Relaxed structures: ZnO

In ZnO, one Zn atom in 18 was replaced by Li, Cu or Ag. All runs used one cell of 36 atoms, in which the atoms and the lattice relaxed.

Li substituting for Zn in ZnO (P3m1), 1 in 18, relaxed in r2SCAN (VASP):
{"group": "R3m", "cell": {"a": 9.684, "c": 15.638}, "sites": [["Li", "3a", 0, 0, 0.8901], ["O", "3a", 0, 0, 0.0159], ["O", "3a", 0, 0, 0.3478], ["O", "3a", 0, 0, 0.6805], ["O", "9b", 0.2219, 0.4438, 0.1814], ["O", "9b", 0.2221, 0.4441, 0.5158], ["O", "9b", 0.2221, 0.4442, 0.848], ["O", "18c", 0.0014, 0.3339, 0.3484], ["Zn", "3a", 0, 0, 0.2208], ["Zn", "3a", 0, 0, 0.5547], ["Zn", "9b", 0.2195, 0.1098, 0.0534], ["Zn", "9b", 0.2199, 0.11, 0.7252], ["Zn", "9b", 0.2219, 0.4438, 0.0549], ["Zn", "18c", 0.0033, 0.3355, 0.5548]]}

Li substituting for Zn in ZnO (P3m1), 1 in 18, relaxed in PBEsol (VASP):
{"group": "R3m", "cell": {"a": 9.671, "c": 15.65}, "sites": [["Li", "3a", 0, 0, 0.8895], ["O", "3a", 0, 0, 0.0154], ["O", "3a", 0, 0, 0.3481], ["O", "3a", 0, 0, 0.6803], ["O", "9b", 0.2218, 0.4435, 0.1816], ["O", "9b", 0.2221, 0.4442, 0.5152], ["O", "9b", 0.2221, 0.4443, 0.8481], ["O", "18c", 0.001, 0.3338, 0.3482], ["Zn", "3a", 0, 0, 0.2213], ["Zn", "3a", 0, 0, 0.5546], ["Zn", "9b", 0.219, 0.1095, 0.0539], ["Zn", "9b", 0.2204, 0.1102, 0.7248], ["Zn", "9b", 0.2218, 0.4436, 0.0554], ["Zn", "18c", 0.0039, 0.336, 0.5549]]}

Cu substituting for Zn in ZnO (P3m1), 1 in 18, spin-polarized, relaxed in r2SCAN (VASP):
{"group": "R3m", "cell": {"a": 9.707, "c": 15.711}, "sites": [["Cu", "3a", 0, 0, 0.8901], ["O", "3a", 0, 0, 0.018], ["O", "3a", 0, 0, 0.3483], ["O", "3a", 0, 0, 0.6804], ["O", "9b", 0.2213, 0.1107, 0.8476], ["O", "9b", 0.222, 0.4439, 0.8488], ["O", "9b", 0.222, 0.4439, 0.1814], ["O", "18c", 0.0002, 0.3331, 0.6815], ["Zn", "3a", 0, 0, 0.2219], ["Zn", "3a", 0, 0, 0.5546], ["Zn", "9b", 0.2213, 0.1106, 0.7218], ["Zn", "9b", 0.2221, 0.4441, 0.0549], ["Zn", "9b", 0.2222, 0.4443, 0.7224], ["Zn", "18c", 0.0008, 0.3339, 0.5553]]}

Cu substituting for Zn in ZnO (P3m1), 1 in 18, spin-polarized, relaxed in PBEsol (VASP):
{"group": "R3m", "cell": {"a": 9.693, "c": 15.713}, "sites": [["Cu", "3a", 0, 0, 0.8891], ["O", "3a", 0, 0, 0.0167], ["O", "3a", 0, 0, 0.3483], ["O", "3a", 0, 0, 0.6803], ["O", "9b", 0.2218, 0.1109, 0.8476], ["O", "9b", 0.2219, 0.4438, 0.1814], ["O", "9b", 0.222, 0.444, 0.8486], ["O", "18c", 0.0002, 0.3337, 0.3481], ["Zn", "3a", 0, 0, 0.2221], ["Zn", "3a", 0, 0, 0.5545], ["Zn", "9b", 0.2212, 0.1106, 0.722], ["Zn", "9b", 0.2218, 0.1109, 0.0557], ["Zn", "9b", 0.222, 0.444, 0.0553], ["Zn", "18c", 0.001, 0.3341, 0.5556]]}

Ag substituting for Zn in ZnO (P3m1), 1 in 18, spin-polarized, relaxed in r2SCAN (VASP):
{"group": "R3m", "cell": {"a": 9.756, "c": 15.814}, "sites": [["Ag", "3a", 0, 0, 0.8936], ["O", "3a", 0, 0, 0.0348], ["O", "3a", 0, 0, 0.3484], ["O", "3a", 0, 0, 0.6793], ["O", "9b", 0.2119, 0.4238, 0.5082], ["O", "9b", 0.2211, 0.4423, 0.8515], ["O", "9b", 0.222, 0.4441, 0.1809], ["O", "18c", 0.0019, 0.3348, 0.6807], ["Zn", "3a", 0, 0, 0.2214], ["Zn", "3a", 0, 0, 0.5528], ["Zn", "9b", 0.2206, 0.4412, 0.7255], ["Zn", "9b", 0.2219, 0.4438, 0.0547], ["Zn", "9b", 0.222, 0.444, 0.3849], ["Zn", "18c", 0.0009, 0.334, 0.2221]]}

Ag substituting for Zn in ZnO (P3m1), 1 in 18, spin-polarized, relaxed in PBEsol (VASP):
{"group": "R3m", "cell": {"a": 9.737, "c": 15.819}, "sites": [["Ag", "3a", 0, 0, 0.8938], ["O", "3a", 0, 0, 0.0337], ["O", "3a", 0, 0, 0.348], ["O", "3a", 0, 0, 0.6791], ["O", "9b", 0.2123, 0.4246, 0.5086], ["O", "9b", 0.2212, 0.4424, 0.8511], ["O", "9b", 0.222, 0.444, 0.1807], ["O", "18c", 0.0015, 0.3345, 0.6807], ["Zn", "3a", 0, 0, 0.2213], ["Zn", "3a", 0, 0, 0.5528], ["Zn", "9b", 0.2205, 0.441, 0.7252], ["Zn", "9b", 0.222, 0.444, 0.0548], ["Zn", "9b", 0.2221, 0.4443, 0.3857], ["Zn", "18c", 0.0009, 0.3341, 0.2223]]}
